Relaxed structures: ScCu2InO4

In ScCu2InO4, one Cu atom in 8 (site 2 of 3) was replaced by Ni, Ag or Cd. All runs used one cell of 32 atoms, in which the atoms and the lattice relaxed.

ScCu2InO4 (C2/m), relaxed in r2SCAN+rVV10:
{"group": "C2/m", "cell": {"a": 11.598, "b": 3.246, "c": 11.274, "beta": 99.39}, "sites": [["Cu", "2b", 0, 0.5, 0], ["Cu", "2d", 0, 0.5, 0.5], ["Cu", "4i", 0.0027, 0, 0.2574], ["In", "4i", 0.2481, 0.5, 0.8721], ["O", "4i", 0.1565, 0, 0.7701], ["O", "4i", 0.1587, 0.5, 0.0276], ["O", "4i", 0.1601, 0.5, 0.5255], ["O", "4i", 0.1614, 0, 0.2833], ["Sc", "4i", 0.2493, 0, 0.6216]]}

Ni substituting for Cu (site 2 of 3) in ScCu2InO4 (C2/m), 1 in 8, spin-polarized, relaxed in r2SCAN:
{"group": "P-1", "cell": {"a": 6.027, "b": 6.52, "c": 11.79, "alpha": 106.04, "beta": 94.32, "gamma": 105.71}, "sites": [["Cu", "1a", 0, 0, 0], ["Cu", "2i", 0.0001, 0.7495, 0.4997], ["Cu", "2i", 0.0056, 0.8777, 0.2559], ["Cu", "2i", 0.0059, 0.3814, 0.2567], ["In", "2i", 0.4944, 0.5593, 0.8712], ["In", "2i", 0.4956, 0.0594, 0.8718], ["Ni", "1c", 0, 0.5, 0], ["O", "2i", 0.3131, 0.7135, 0.7699], ["O", "2i", 0.3138, 0.2133, 0.7706], ["O", "2i", 0.3164, 0.5924, 0.0267], ["O", "2i", 0.3185, 0.0943, 0.0279], ["O", "2i", 0.3205, 0.3429, 0.5256], ["O", "2i", 0.3206, 0.8427, 0.5254], ["O", "2i", 0.3239, 0.9726, 0.2834], ["O", "2i", 0.3241, 0.4729, 0.2834], ["Sc", "2i", 0.4984, 0.1851, 0.6214], ["Sc", "2i", 0.499, 0.6856, 0.6214]]}

Ni substituting for Cu (site 2 of 3) in ScCu2InO4 (C2/m), 1 in 8, spin-polarized, relaxed in PBEsol:
{"group": "P-1", "cell": {"a": 5.999, "b": 6.501, "c": 11.774, "alpha": 73.98, "beta": 76.88, "gamma": 74.28}, "sites": [["Cu", "1c", 0, 0.5, 0], ["Cu", "2i", 0.0001, 0.2501, 0.5006], ["Cu", "2i", 0.0056, 0.8799, 0.7426], ["Cu", "2i", 0.0059, 0.3751, 0.7418], ["In", "2i", 0.4956, 0.8111, 0.1289], ["In", "2i", 0.4961, 0.312, 0.1285], ["Ni", "1a", 0, 0, 0], ["O", "2i", 0.313, 0.5562, 0.2312], ["O", "2i", 0.3134, 0.0563, 0.2305], ["O", "2i", 0.315, 0.9362, 0.972], ["O", "2i", 0.318, 0.4337, 0.9724], ["O", "2i", 0.3204, 0.6825, 0.4746], ["O", "2i", 0.3207, 0.1825, 0.4748], ["O", "2i", 0.3236, 0.8114, 0.7157], ["O", "2i", 0.3237, 0.3113, 0.7154], ["Sc", "2i", 0.4987, 0.9358, 0.379], ["Sc", "2i", 0.4993, 0.4356, 0.3791]]}

Ni substituting for Cu (site 2 of 3) in ScCu2InO4 (C2/m), 1 in 8, spin-polarized, relaxed in r2SCAN+rVV10:
{"group": "P-1", "cell": {"a": 6.02, "b": 6.492, "c": 11.74, "alpha": 106.04, "beta": 94.35, "gamma": 105.67}, "sites": [["Cu", "1a", 0, 0, 0], ["Cu", "2i", 0.0001, 0.7496, 0.4997], ["Cu", "2i", 0.0056, 0.8776, 0.2558], ["Cu", "2i", 0.0059, 0.3814, 0.2567], ["In", "2i", 0.4945, 0.5593, 0.8712], ["In", "2i", 0.4956, 0.0594, 0.8718], ["Ni", "1c", 0, 0.5, 0], ["O", "2i", 0.3127, 0.7133, 0.7697], ["O", "2i", 0.3133, 0.213, 0.7704], ["O", "2i", 0.3161, 0.5922, 0.0266], ["O", "2i", 0.3181, 0.0941, 0.0277], ["O", "2i", 0.3201, 0.3428, 0.5256], ["O", "2i", 0.3203, 0.8426, 0.5253], ["O", "2i", 0.3235, 0.9724, 0.2832], ["O", "2i", 0.3237, 0.4727, 0.2833], ["Sc", "2i", 0.4983, 0.1851, 0.6215], ["Sc", "2i", 0.499, 0.6856, 0.6215]]}

Ag substituting for Cu (site 2 of 3) in ScCu2InO4 (C2/m), 1 in 8, relaxed in r2SCAN:
{"group": "P-1", "cell": {"a": 6.083, "b": 6.519, "c": 11.766, "alpha": 106.04, "beta": 94.18, "gamma": 105.45}, "sites": [["Ag", "1c", 0, 0.5, 0], ["Cu", "1a", 0, 0, 0], ["Cu", "2i", 0.0008, 0.7471, 0.4987], ["Cu", "2i", 0.0114, 0.388, 0.2595], ["Cu", "2i", 0.0155, 0.8789, 0.2588], ["In", "2i", 0.4763, 0.0517, 0.8699], ["In", "2i", 0.4943, 0.5598, 0.8706], ["O", "2i", 0.3008, 0.2114, 0.767], ["O", "2i", 0.3054, 0.7073, 0.7684], ["O", "2i", 0.3148, 0.09, 0.0322], ["O", "2i", 0.3181, 0.3431, 0.5244], ["O", "2i", 0.3196, 0.8409, 0.5239], ["O", "2i", 0.3271, 0.4756, 0.2846], ["O", "2i", 0.3317, 0.9744, 0.2837], ["O", "2i", 0.3469, 0.6103, 0.0335], ["Sc", "2i", 0.4913, 0.1827, 0.6212], ["Sc", "2i", 0.4975, 0.6851, 0.6207]]}

Ag substituting for Cu (site 2 of 3) in ScCu2InO4 (C2/m), 1 in 8, relaxed in PBEsol:
{"group": "P-1", "cell": {"a": 6.054, "b": 6.504, "c": 11.751, "alpha": 106.02, "beta": 94.29, "gamma": 105.48}, "sites": [["Ag", "1c", 0, 0.5, 0], ["Cu", "1a", 0, 0, 0], ["Cu", "2i", 0.0008, 0.7474, 0.4982], ["Cu", "2i", 0.0119, 0.3901, 0.261], ["Cu", "2i", 0.016, 0.8785, 0.2601], ["In", "2i", 0.4754, 0.0512, 0.8694], ["In", "2i", 0.4941, 0.5596, 0.87], ["O", "2i", 0.3002, 0.2109, 0.7659], ["O", "2i", 0.3046, 0.7062, 0.7669], ["O", "2i", 0.3146, 0.09, 0.0322], ["O", "2i", 0.318, 0.3429, 0.5242], ["O", "2i", 0.3197, 0.8408, 0.5236], ["O", "2i", 0.3273, 0.4763, 0.2857], ["O", "2i", 0.332, 0.9749, 0.2846], ["O", "2i", 0.3456, 0.6098, 0.0333], ["Sc", "2i", 0.4912, 0.1823, 0.6206], ["Sc", "2i", 0.4979, 0.685, 0.6201]]}

Ag substituting for Cu (site 2 of 3) in ScCu2InO4 (C2/m), 1 in 8, relaxed in r2SCAN+rVV10:
{"group": "P-1", "cell": {"a": 6.074, "b": 6.491, "c": 11.713, "alpha": 106.04, "beta": 94.15, "gamma": 105.39}, "sites": [["Ag", "1c", 0, 0.5, 0], ["Cu", "1a", 0, 0, 0], ["Cu", "2i", 0.0009, 0.7466, 0.4986], ["Cu", "2i", 0.0118, 0.3887, 0.2595], ["Cu", "2i", 0.0162, 0.8783, 0.2583], ["In", "2i", 0.4751, 0.0514, 0.8699], ["In", "2i", 0.4942, 0.5598, 0.8706], ["O", "2i", 0.2997, 0.2115, 0.7671], ["O", "2i", 0.3045, 0.7067, 0.7683], ["O", "2i", 0.3144, 0.0899, 0.0325], ["O", "2i", 0.3175, 0.3431, 0.5244], ["O", "2i", 0.3193, 0.8407, 0.5238], ["O", "2i", 0.3271, 0.4759, 0.2847], ["O", "2i", 0.332, 0.9743, 0.2834], ["O", "2i", 0.3464, 0.6105, 0.0336], ["Sc", "2i", 0.4905, 0.1825, 0.6212], ["Sc", "2i", 0.4973, 0.6851, 0.6208]]}

Cd substituting for Cu (site 2 of 3) in ScCu2InO4 (C2/m), 1 in 8, relaxed in r2SCAN:
32
Lattice="5.8632 1.6264 0.0042 -0.007 6.531 -0.0143 -1.8623 3.243 11.2101" pbc="T T T"
Cu 5.84 3.205 0.047
O 1.772 1.609 0.376
O 1.886 4.838 0.382
In 2.737 3.225 1.475
In 2.761 6.489 1.468
O 3.622 8.133 2.61
O 3.626 4.853 2.651
Cu -0.436 6.538 2.942
Cu -0.444 3.19 3.002
O 1.37 3.219 3.226
O 1.377 6.501 3.199
Sc 2.226 4.862 4.254
Sc 2.238 8.129 4.253
O 3.101 3.237 5.35
O 3.088 6.495 5.353
Cu 4.927 3.255 5.613
Cu 4.911 6.468 5.621
O 0.87 4.866 5.884
O 0.879 8.131 5.877
Sc 1.745 3.237 6.966
Sc 1.729 6.499 6.962
O 2.588 4.88 8.01
O 2.613 8.136 8.022
Cu 4.422 4.871 8.183
Cu 4.419 8.179 8.296
O 0.362 3.226 8.578
O 0.358 6.514 8.628
In 1.151 4.859 9.773
In 1.308 8.109 9.789
Cd -1.744 8.734 10.578
O 2.189 6.443 10.895
O 2.086 9.775 10.868

Cd substituting for Cu (site 2 of 3) in ScCu2InO4 (C2/m), 1 in 8, relaxed in PBEsol:
32
Lattice="5.8337 1.624 -0.0011 -0.0053 6.5151 -0.0151 -1.8617 3.2333 11.2012" pbc="T T T"
Cu 5.809 3.177 0.041
O 1.756 1.596 0.377
O 1.872 4.836 0.376
In 2.714 3.218 1.477
In 2.758 6.475 1.47
O 3.607 8.12 2.621
O 3.604 4.837 2.662
Cu -0.452 3.162 3.048
Cu -0.436 6.545 2.974
O 1.355 3.21 3.24
O 1.368 6.489 3.209
Sc 2.205 4.852 4.254
Sc 2.225 8.111 4.254
O 3.081 3.233 5.345
O 3.066 6.478 5.35
Cu 4.898 3.264 5.598
Cu 4.88 6.439 5.614
O 0.859 4.855 5.879
O 0.873 8.114 5.871
Sc 1.714 6.484 6.948
Sc 1.734 3.231 6.952
O 2.571 4.869 7.988
O 2.598 8.119 7.997
Cu 4.396 4.857 8.133
Cu 4.394 8.174 8.26
O 0.349 3.216 8.557
O 0.35 6.502 8.607
In 1.129 4.844 9.759
In 1.306 8.089 9.776
Cd -1.727 8.691 10.512
O 2.171 6.418 10.886
O 2.088 9.755 10.854

Cd substituting for Cu (site 2 of 3) in ScCu2InO4 (C2/m), 1 in 8, relaxed in r2SCAN+rVV10:
32
Lattice="5.8554 1.6185 0.0065 -0.008 6.5026 -0.0152 -1.8555 3.2275 11.1601" pbc="T T T"
Cu 5.832 3.196 0.052
O 1.767 1.6 0.377
O 1.876 4.814 0.381
In 2.736 3.21 1.47
In 2.758 6.459 1.462
O 3.626 4.83 2.641
O 3.622 8.097 2.601
Cu -0.433 6.51 2.928
Cu -0.44 3.174 2.986
O 1.37 3.203 3.211
O 1.376 6.472 3.184
Sc 2.225 4.84 4.236
Sc 2.241 8.092 4.235
O 3.102 3.223 5.329
O 3.086 6.465 5.332
Cu 4.923 3.242 5.591
Cu 4.905 6.436 5.602
O 0.868 4.843 5.858
O 0.878 8.096 5.85
Sc 1.746 3.222 6.938
Sc 1.724 6.47 6.933
O 2.588 4.859 7.979
O 2.611 8.099 7.989
Cu 4.42 4.855 8.135
Cu 4.413 8.14 8.262
O 0.362 3.209 8.539
O 0.356 6.483 8.59
In 1.152 4.835 9.732
In 1.306 8.072 9.748
Cd -1.736 8.693 10.515
O 2.191 6.413 10.849
O 2.091 9.73 10.823
